Relaxed structures: C2H6O6

In C2H6O6, every O atom was replaced by S, Se or Te. Each began in the structure of C2H6O6, and the atoms and the lattice relaxed within its symmetry.

C2H6O6 (P21/c), relaxed in r2SCAN+D3(BJ):
{"group": "P2_1/c", "cell": {"a": 5.801, "b": 3.45, "c": 11.573, "beta": 104.68}, "sites": [["C", "4e", 0.1007, 0.0573, 0.055], ["H", "4e", 0.2417, 0.0432, 0.2508], ["H", "4e", 0.3017, 0.2032, 0.398], ["H", "4e", 0.4921, 0.0476, 0.6349], ["O", "4e", 0.0734, 0.5511, 0.6542], ["O", "4e", 0.272, 0.2464, 0.0364], ["O", "4e", 0.3764, 0.1393, 0.3313]]}

C2H6O6 (P21/c), relaxed in rVV10:
{"group": "P2_1/c", "cell": {"a": 5.843, "b": 3.491, "c": 11.702, "beta": 104.6}, "sites": [["C", "4e", 0.1001, 0.0563, 0.055], ["H", "4e", 0.246, 0.044, 0.2547], ["H", "4e", 0.3019, 0.2019, 0.4004], ["H", "4e", 0.4904, 0.052, 0.6328], ["O", "4e", 0.0727, 0.5496, 0.654], ["O", "4e", 0.2732, 0.2444, 0.0363], ["O", "4e", 0.3778, 0.1374, 0.3335]]}

C2H6O6 (P21/c), relaxed in r2SCAN+D3(BJ)-ATM:
{"group": "P2_1/c", "cell": {"a": 5.811, "b": 3.472, "c": 11.58, "beta": 104.82}, "sites": [["C", "4e", 0.1006, 0.058, 0.055], ["H", "4e", 0.2404, 0.0437, 0.2498], ["H", "4e", 0.3016, 0.2028, 0.3976], ["H", "4e", 0.4928, 0.0461, 0.6352], ["O", "4e", 0.0737, 0.5499, 0.6542], ["O", "4e", 0.271, 0.247, 0.0365], ["O", "4e", 0.376, 0.1395, 0.3311]]}

C2H6S6 (P21/c), relaxed in r2SCAN+D3(BJ):
{"group": "P2_1/c", "cell": {"a": 8.594, "b": 3.912, "c": 14.478, "beta": 108.68}, "sites": [["C", "4e", 0.0631, 0.0744, 0.0437], ["H", "4e", 0.1636, 0.1521, 0.209], ["H", "4e", 0.3294, 0.1666, 0.8981], ["H", "4e", 0.4956, 0.6616, 0.149], ["S", "4e", 0.0253, 0.5091, 0.6521], ["S", "4e", 0.2206, 0.205, 0.5353], ["S", "4e", 0.3968, 0.0771, 0.829]]}

C2H6S6 (P21/c), relaxed in rVV10:
{"group": "P2_1/c", "cell": {"a": 8.52, "b": 3.911, "c": 14.432, "beta": 108.93}, "sites": [["C", "4e", 0.0631, 0.0759, 0.044], ["H", "4e", 0.1649, 0.1588, 0.2118], ["H", "4e", 0.3353, 0.1693, 0.9023], ["H", "4e", 0.4899, 0.6513, 0.1473], ["S", "4e", 0.0232, 0.502, 0.6538], ["S", "4e", 0.2248, 0.2031, 0.5366], ["S", "4e", 0.402, 0.0819, 0.8313]]}

C2H6S6 (P21/c), relaxed in r2SCAN+D3(BJ)-ATM:
{"group": "P2_1/c", "cell": {"a": 8.651, "b": 3.93, "c": 14.521, "beta": 108.8}, "sites": [["C", "4e", 0.0628, 0.0736, 0.0437], ["H", "4e", 0.1624, 0.1505, 0.2086], ["H", "4e", 0.3297, 0.1669, 0.8984], ["H", "4e", 0.4978, 0.6603, 0.1492], ["S", "4e", 0.025, 0.5098, 0.6517], ["S", "4e", 0.2197, 0.2078, 0.5356], ["S", "4e", 0.3958, 0.0789, 0.8292]]}

C2H6Se6 (P21/c), relaxed in rVV10:
{"group": "P2_1/c", "cell": {"a": 8.714, "b": 4.13, "c": 15.196, "beta": 109.57}, "sites": [["C", "4e", 0.0556, 0.0809, 0.0402], ["H", "4e", 0.1614, 0.2061, 0.2114], ["H", "4e", 0.3474, 0.1868, 0.9055], ["H", "4e", 0.4585, 0.6954, 0.1474], ["Se", "4e", 0.0091, 0.0278, 0.1547], ["Se", "4e", 0.2305, 0.1829, 0.5357], ["Se", "4e", 0.4142, 0.0454, 0.8344]]}

C2H6Se6 (P21/c), relaxed in r2SCAN+D3(BJ)-ATM:
{"group": "P2_1/c", "cell": {"a": 8.92, "b": 4.136, "c": 15.241, "beta": 110.19}, "sites": [["C", "4e", 0.0555, 0.0777, 0.0411], ["H", "4e", 0.155, 0.1942, 0.2098], ["H", "4e", 0.3468, 0.1922, 0.9052], ["H", "4e", 0.4693, 0.7019, 0.149], ["Se", "4e", 0.0096, 0.0165, 0.1523], ["Se", "4e", 0.2248, 0.1924, 0.5383], ["Se", "4e", 0.4085, 0.045, 0.8361]]}

C2H6Te6 (P21/c), relaxed in rVV10:
{"group": "P2_1/c", "cell": {"a": 10.108, "b": 3.752, "c": 16.346, "beta": 101.8}, "sites": [["C", "4e", 0.0489, 0.5362, 0.5347], ["H", "4e", 0.147, 0.7007, 0.6998], ["H", "4e", 0.3426, 0.2161, 0.3964], ["H", "4e", 0.4763, 0.1656, 0.6252], ["Te", "4e", 0.0165, 0.1358, 0.8506], ["Te", "4e", 0.256, 0.5475, 0.5317], ["Te", "4e", 0.3864, 0.0174, 0.3116]]}

C2H6Te6 (P21/c), relaxed in r2SCAN+D3(BJ)-ATM:
{"group": "P2_1/c", "cell": {"a": 10.245, "b": 3.713, "c": 16.329, "beta": 101.8}, "sites": [["C", "4e", 0.0476, 0.5417, 0.5347], ["H", "4e", 0.1401, 0.7089, 0.6975], ["H", "4e", 0.3437, 0.2171, 0.3958], ["H", "4e", 0.4808, 0.1633, 0.626], ["Te", "4e", 0.0179, 0.1367, 0.853], ["Te", "4e", 0.2484, 0.5655, 0.5315], ["Te", "4e", 0.3859, 0.0205, 0.3123]]}
